Relaxed structures: BeCdHgTe3

In BeCdHgTe3, every Te atom was replaced by S or Se. Each began in the structure of BeCdHgTe3, and the atoms and the lattice relaxed within its symmetry.

BeCdHgTe3 (Cm), relaxed in HSE06 (VASP):
{"group": "Cm", "cell": {"a": 14.613, "b": 4.375, "c": 6.322, "beta": 115.55}, "sites": [["Be", "2a", 0.1671, 0.5, 0.6639], ["Cd", "2a", 0.0058, 0, 0.0048], ["Hg", "2a", 0.3265, 0, 0.3229], ["Te", "2a", 0.0153, 0.5, 0.2937], ["Te", "2a", 0.1666, 0, 0.8678], ["Te", "2a", 0.3187, 0.5, 0.5968]]}

BeCdHgTe3 (Cm), relaxed in PBEsol (VASP):
{"group": "Cm", "cell": {"a": 14.496, "b": 4.347, "c": 6.272, "beta": 115.59}, "sites": [["Be", "2a", 0.167, 0.5, 0.6655], ["Cd", "2a", 0.0059, 0, 0.0045], ["Hg", "2a", 0.3267, 0, 0.323], ["Te", "2a", 0.0152, 0.5, 0.2924], ["Te", "2a", 0.1661, 0, 0.867], ["Te", "2a", 0.3191, 0.5, 0.5977]]}

BeCdHgS3 (Cm), relaxed in HSE06 (VASP):
{"group": "Cm", "cell": {"a": 12.998, "b": 3.853, "c": 5.652, "beta": 115.67}, "sites": [["Be", "2a", 0.1671, 0.5, 0.6606], ["Cd", "2a", 0.0071, 0, 0.0053], ["Hg", "2a", 0.3248, 0, 0.3175], ["S", "2a", 0.0198, 0.5, 0.3055], ["S", "2a", 0.1657, 0, 0.8563], ["S", "2a", 0.3155, 0.5, 0.6048]]}

BeCdHgS3 (Cm), relaxed in PBEsol (VASP):
{"group": "Cm", "cell": {"a": 12.899, "b": 3.822, "c": 5.623, "beta": 115.74}, "sites": [["Be", "2a", 0.167, 0.5, 0.6626], ["Cd", "2a", 0.0073, 0, 0.005], ["Hg", "2a", 0.3248, 0, 0.317], ["S", "2a", 0.0198, 0.5, 0.3046], ["S", "2a", 0.1652, 0, 0.855], ["S", "2a", 0.3159, 0.5, 0.6058]]}

BeCdHgSe3 (Cm), relaxed in HSE06 (VASP):
{"group": "Cm", "cell": {"a": 13.614, "b": 4.054, "c": 5.911, "beta": 115.64}, "sites": [["Be", "2a", 0.1671, 0.5, 0.6615], ["Cd", "2a", 0.0072, 0, 0.0062], ["Hg", "2a", 0.3248, 0, 0.3193], ["Se", "2a", 0.0181, 0.5, 0.301], ["Se", "2a", 0.1657, 0, 0.8592], ["Se", "2a", 0.317, 0.5, 0.6028]]}

BeCdHgSe3 (Cm), relaxed in PBEsol (VASP):
{"group": "Cm", "cell": {"a": 13.519, "b": 4.028, "c": 5.881, "beta": 115.7}, "sites": [["Be", "2a", 0.167, 0.5, 0.6633], ["Cd", "2a", 0.0074, 0, 0.0062], ["Hg", "2a", 0.3248, 0, 0.3189], ["Se", "2a", 0.018, 0.5, 0.3], ["Se", "2a", 0.1653, 0, 0.8577], ["Se", "2a", 0.3174, 0.5, 0.6038]]}
